Crystal record: LaFeNb2O7Cl (P4/mmm)

This crystal was built from LaCuNb2O7Cl (P4/mmm) by replacing Cu by Fe.

Method
VASP relaxed the cell in r2SCAN, with PBE PAW potentials (O, Cl, Fe, Nb_sv, La), a 520 eV cutoff, Gaussian smearing of 0.1 eV. A copy was also relaxed with PBEsol (VASP).

Computing times, on virtual CPUs of a shared AMD EPYC server
Method | k-points | One run
r2SCAN (VASP) | 9×9×3 | not given
PBEsol (VASP) | 9×9×3 | not given
r2SCAN-L (VASP) | 9×9×3 | not given
HSE06 (VASP) | 5×5×2 | not given
PBEsol+DMFT (w2dynamics) | 10×10×4 | 27 min on 8 CPUs
One run is the wall time to compute the 12-atom cell from scratch, at fixed geometry with those k-points, plus any analysis of its bands, orbitals and charges, which differs between methods. DMFT's k-points and times are for primitive cells, which can have fewer atoms, and one run covers its bands and all the iterations of its loop.

A machine-learned potential finds that this structure, once disturbed, distorts and gains at least 12 meV per atom. r2SCAN often misses the gap of magnetic compounds like this one. The density of states is a broadened average over interpolated bands, and can be 20% or more from the value at the Fermi level itself. The spins were started parallel, and another order may lie lower.

Properties
Property | Method and value
Formation energy (eV/atom) | r2SCAN gives −2.832, PBEsol gives −2.575
Spin moment per atom (μB) | r2SCAN gives 0.34, PBEsol gives 0.35
Volume per atom (Å³) | r2SCAN gives 14.84, PBEsol gives 14.61
Density of states within 0.4 eV of E_F (states/eV per atom) | r2SCAN gives 0.13, PBEsol gives 0.24

It has no band gap in r2SCAN, and the states at the Fermi level are mainly Fe d. Dynamical mean-field theory (PBEsol+DMFT in w2dynamics; U = 7.2 eV and J = 0.82 eV on Fe d; a static U of 4 eV on Cl p and 8 eV on O p; no 4f states) describes the paramagnet at 600 K. Such results depend on U and J, and a gap is typically 0.6 eV off. The paramagnet is an insulator, whose states are 88% Fe d just below the gap and 3% just above. It has a gap of about 0.3 eV and unscreened d moments of up to 3.8 μB.

Experiment
The measured lattice constant a is 3.879 Å (Viciu et al., 2003), while r2SCAN gives 3.865 Å. The measured lattice constant c is 11.861 Å (Viciu et al., 2003), while r2SCAN gives 11.922 Å. The measured volume per atom is 14.87 Å³ (Viciu et al., 2003), while r2SCAN gives 14.84 Å³.

Stability
At 0 K, the machine-learned potential PET-OMat-S finds it unstable, with imaginary vibration in a supercell of 48 atoms (down to 411i cm⁻¹).

Structure
The crystal is tetragonal (P4/mmm). Its primitive cell in extended XYZ format, in Å:
12
Lattice="3.8652 0 0 0 3.8652 0 0 0 11.9223" pbc="T T T"
O 1.933 1.933 0
O 1.933 1.933 4.063
O 1.933 1.933 7.86
O 0 1.933 1.837
O 0 1.933 10.086
O 1.933 0 1.837
O 1.933 0 10.086
Cl 0 0 5.961
Fe 1.933 1.933 5.961
Nb 1.933 1.933 2.274
Nb 1.933 1.933 9.649
La 0 0 0